Relaxed structures: Ni2Ge

The amount of Mo in Ni2Ge was varied, by putting it in place of one Ge atom in cells of 36, 18 and 12 atoms. In each cell the atoms and the lattice relaxed.

Mo substituting for Ge in Ni2Ge (P63/mmc), 8.33% Mo, relaxed in r2SCAN (our DFT code):
{"group": "P-62m", "cell": {"a": 6.927, "c": 10.042}, "sites": [["Ge", "1b", 0, 0, 0.5], ["Ge", "2c", "1/3", "2/3", 0], ["Ge", "2d", "1/3", "2/3", 0.5], ["Ge", "6i", 0, 0.3314, 0.2487], ["Mo", "1a", 0, 0, 0], ["Ni", "2e", 0, 0, 0.2582], ["Ni", "3f", 0, 0.3465, 0], ["Ni", "3g", 0, 0.3324, 0.5], ["Ni", "4h", "1/3", "2/3", 0.248], ["Ni", "6i", 0, 0.6629, 0.3744], ["Ni", "6i", 0, 0.6778, 0.1231]]}

Mo substituting for Ge in Ni2Ge (P63/mmc), 8.33% Mo, relaxed in PBEsol (our DFT code):
{"group": "P-62m", "cell": {"a": 6.914, "c": 10.002}, "sites": [["Ge", "1b", 0, 0, 0.5], ["Ge", "2c", "1/3", "2/3", 0], ["Ge", "2d", "1/3", "2/3", 0.5], ["Ge", "6i", 0, 0.3318, 0.2491], ["Mo", "1a", 0, 0, 0], ["Ni", "2e", 0, 0, 0.2574], ["Ni", "3f", 0, 0.3462, 0], ["Ni", "3g", 0, 0.3325, 0.5], ["Ni", "4h", "1/3", "2/3", 0.2479], ["Ni", "6i", 0, 0.6631, 0.3744], ["Ni", "6i", 0, 0.6778, 0.1231]]}

Mo substituting for Ge in Ni2Ge (P63/mmc), 8.33% Mo, relaxed in r2SCAN+rVV10 (our DFT code):
{"group": "P-62m", "cell": {"a": 6.907, "c": 9.998}, "sites": [["Ge", "1a", 0, 0, 0], ["Ge", "2c", "1/3", "2/3", 0], ["Ge", "2d", "1/3", "2/3", 0.5], ["Ge", "6i", 0, 0.6685, 0.2512], ["Mo", "1b", 0, 0, 0.5], ["Ni", "2e", 0, 0, 0.2417], ["Ni", "3f", 0, 0.6674, 0], ["Ni", "3g", 0, 0.6536, 0.5], ["Ni", "4h", "1/3", "2/3", 0.2519], ["Ni", "6i", 0, 0.3227, 0.3768], ["Ni", "6i", 0, 0.3369, 0.1256]]}

Mo substituting for Ge in Ni2Ge (P63/mmc), 8.33% Mo, relaxed in HSE06 (our DFT code):
{"group": "P-62m", "cell": {"a": 6.901, "c": 10.07}, "sites": [["Ge", "1b", 0, 0, 0.5], ["Ge", "2c", "1/3", "2/3", 0], ["Ge", "2d", "1/3", "2/3", 0.5], ["Ge", "6i", 0, 0.6692, 0.2496], ["Mo", "1a", 0, 0, 0], ["Ni", "2e", 0, 0, 0.2603], ["Ni", "3f", 0, 0.6536, 0], ["Ni", "3g", 0, 0.6677, 0.5], ["Ni", "4h", "1/3", "2/3", 0.2468], ["Ni", "6i", 0, 0.32, 0.1223], ["Ni", "6i", 0, 0.3384, 0.3738]]}

Mo substituting for Ge in Ni2Ge (P63/mmc), 16.7% Mo, relaxed in r2SCAN (our DFT code):
{"group": "R32", "cell": {"a": 6.965, "c": 14.999}, "sites": [["Ge", "6c", 0, 0, 0.3382], ["Ge", "9e", 0, 0.3367, 0.5], ["Mo", "3a", 0, 0, 0], ["Ni", "3b", 0, 0, 0.5], ["Ni", "6c", 0, 0, 0.1749], ["Ni", "9d", 0, 0.3479, 0], ["Ni", "18f", 0.0047, 0.6832, 0.0826]]}

Mo substituting for Ge in Ni2Ge (P63/mmc), 16.7% Mo, relaxed in PBEsol (our DFT code):
{"group": "R32", "cell": {"a": 6.95, "c": 14.943}, "sites": [["Ge", "6c", 0, 0, 0.3379], ["Ge", "9e", 0, 0.3362, 0.5], ["Mo", "3a", 0, 0, 0], ["Ni", "3b", 0, 0, 0.5], ["Ni", "6c", 0, 0, 0.1741], ["Ni", "9d", 0, 0.3474, 0], ["Ni", "18f", 0.0041, 0.6824, 0.0825]]}

Mo substituting for Ge in Ni2Ge (P63/mmc), 16.7% Mo, relaxed in r2SCAN+rVV10 (our DFT code):
{"group": "R32", "cell": {"a": 6.944, "c": 14.941}, "sites": [["Ge", "6c", 0, 0, 0.1618], ["Ge", "9d", 0, 0.3366, 0], ["Mo", "3b", 0, 0, 0.5], ["Ni", "3a", 0, 0, 0], ["Ni", "6c", 0, 0, 0.3249], ["Ni", "9e", 0, 0.3477, 0.5], ["Ni", "18f", 0.0046, 0.6827, 0.5826]]}

Mo substituting for Ge in Ni2Ge (P63/mmc), 16.7% Mo, relaxed in HSE06 (our DFT code):
{"group": "R32", "cell": {"a": 6.945, "c": 15.009}, "sites": [["Ge", "6c", 0, 0, 0.1607], ["Ge", "9d", 0, 0.3379, 0], ["Mo", "3b", 0, 0, 0.5], ["Ni", "3a", 0, 0, 0], ["Ni", "6c", 0, 0, 0.3228], ["Ni", "9e", 0, 0.3486, 0.5], ["Ni", "18f", 0.0064, 0.6871, 0.5826]]}

Mo substituting for Ge in Ni2Ge (P63/mmc), 25% Mo, relaxed in r2SCAN (our DFT code):
12
Lattice="4.0274 0 0 -2.0137 3.4878 0 0 0 10.0044" pbc="T T T"
Ni -2.001 3.479 0.013
Ge 2.026 1.154 1.172
Ni 0.013 2.316 1.306
Ni -2.001 3.479 2.566
Ni 2.026 1.154 3.527
Mo 0.013 2.316 3.97
Ni -2.001 3.479 5.017
Ge 2.026 1.154 6.043
Ni 0.013 2.316 6.449
Ni -2.001 3.479 7.506
Ni 2.026 1.154 8.671
Ge 0.013 2.316 8.852

Mo substituting for Ge in Ni2Ge (P63/mmc), 25% Mo, relaxed in PBEsol (our DFT code):
12
Lattice="4.0184 0 0 -2.0092 3.48 0 0 0 9.9677" pbc="T T T"
Ni -1.997 3.471 0.017
Ge 2.022 1.151 1.165
Ni 0.013 2.311 1.301
Ni -1.997 3.471 2.563
Ni 2.022 1.151 3.526
Mo 0.013 2.311 3.935
Ni -1.997 3.471 5
Ge 2.022 1.151 6.036
Ni 0.013 2.311 6.41
Ni -1.997 3.471 7.482
Ni 2.022 1.151 8.642
Ge 0.013 2.311 8.813

Mo substituting for Ge in Ni2Ge (P63/mmc), 25% Mo, relaxed in LDA (Quantum ESPRESSO):
12
Lattice="3.9805 0 0 -1.9902 3.4472 0 0 0 9.8655" pbc="T T T"
Ni -1.978 3.438 0.018
Ge 2.003 1.14 1.152
Ni 0.013 2.289 1.282
Ni -1.978 3.438 2.538
Ni 2.003 1.14 3.486
Mo 0.013 2.289 3.892
Ni -1.978 3.438 4.953
Ge 2.003 1.14 5.977
Ni 0.013 2.289 6.347
Ni -1.978 3.438 7.406
Ni 2.003 1.14 8.554
Ge 0.013 2.289 8.722

Mo substituting for Ge in Ni2Ge (P63/mmc), 25% Mo, relaxed in r2SCAN+rVV10 (our DFT code):
12
Lattice="4.0161 0 0 -2.008 3.478 0 0 0 9.9609" pbc="T T T"
Ni -1.995 3.469 0.009
Ge 2.021 1.15 1.166
Ni 0.013 2.31 1.303
Ni -1.995 3.469 2.551
Ni 2.021 1.15 3.518
Mo 0.013 2.31 3.951
Ni -1.995 3.469 4.991
Ge 2.021 1.15 6.021
Ni 0.013 2.31 6.426
Ni -1.995 3.469 7.47
Ni 2.021 1.15 8.626
Ge 0.013 2.31 8.819

Mo substituting for Ge in Ni2Ge (P63/mmc), 25% Mo, relaxed in HSE06 (our DFT code):
12
Lattice="4.0164 0 0 -2.0082 3.4783 0 0 0 9.9955" pbc="T T T"
Ni -1.996 3.469 0.005
Ge 2.021 1.15 1.182
Ni 0.013 2.31 1.301
Ni -1.996 3.469 2.563
Ni 2.021 1.15 3.535
Mo 0.013 2.31 3.979
Ni -1.996 3.469 4.981
Ge 2.021 1.15 6.043
Ni 0.013 2.31 6.464
Ni -1.996 3.469 7.468
Ni 2.021 1.15 8.659
Ge 0.013 2.31 8.862
